Crystal record: InGaSb (P63/mmc)

This crystal was derived from In2Bi (P63/mmc) by replacing Bi by Sb, then replacing 50% of the In by Ga in an ordered pattern.

r2SCAN: meta-GGA DFT (our DFT code), gave the structure
PBEsol: plane-wave DFT (our DFT code), relaxed for itself
SevenNet-l3i5: machine-learned potential, relaxed for itself
TM: meta-GGA DFT (VASP), relaxed for itself

Computing times, on virtual CPUs of a shared AMD EPYC server
Method | k-points | One run
r2SCAN (our DFT code) | 8×8×6 | 42 s on 1 CPU
r2SCAN (VASP) | 8×8×6 | not given
PBEsol (our DFT code) | 8×8×6 | 21 s on 1 CPU
TM (VASP) | 8×8×6 | not given
rSCAN (VASP) | 8×8×6 | not given
HSE06 (our DFT code) | 7×7×5 | 85 s on 4 CPUs
SevenNet-l3i5 | n/a | under 1 s on 1 CPU
One run is the wall time to compute the 6-atom cell from scratch, at fixed geometry with those k-points, plus any analysis of its bands, orbitals and charges, which differs between methods.

A machine-learned potential finds that this structure, once disturbed, distorts and gains at least 19 meV per atom. TM is Tao and Mo's meta-GGA, which comes from an expansion of the density matrix. The density of states is a broadened average over interpolated bands, and can be 20% or more from the value at the Fermi level itself.

The crystal is hexagonal (P63/mmc). Its primitive cell in POSCAR format:
InGaSb
1.0
5.1465 0 0
-2.5733 4.457 0
0 0 6.3772
In Ga Sb
2 2 2
Direct
0 0 0
0 0 0.5
0.3333 0.6667 0.25
0.6667 0.3333 0.75
0.3333 0.6667 0.75
0.6667 0.3333 0.25

Formation energy (eV/atom): r2SCAN gives 0.097, PBEsol gives 0.022, SevenNet-l3i5 gives 0.043, TM gives −0.001
Volume per atom (Å³): r2SCAN gives 24.38, PBEsol gives 23.60, SevenNet-l3i5 gives 25.95, TM gives 22.95
Bulk modulus (GPa): PBEsol gives 52, SevenNet-l3i5 gives 41
Density of states within 0.4 eV of E_F (states/eV per atom): r2SCAN gives 0.35, PBEsol gives 0.37, TM gives 0.36

It has no band gap in r2SCAN. It has none in HSE06 either.

At 0 K, r2SCAN finds it unstable, with imaginary vibration at the zone centre (down to 85i cm⁻¹). In r2SCAN it is unstable against its elements.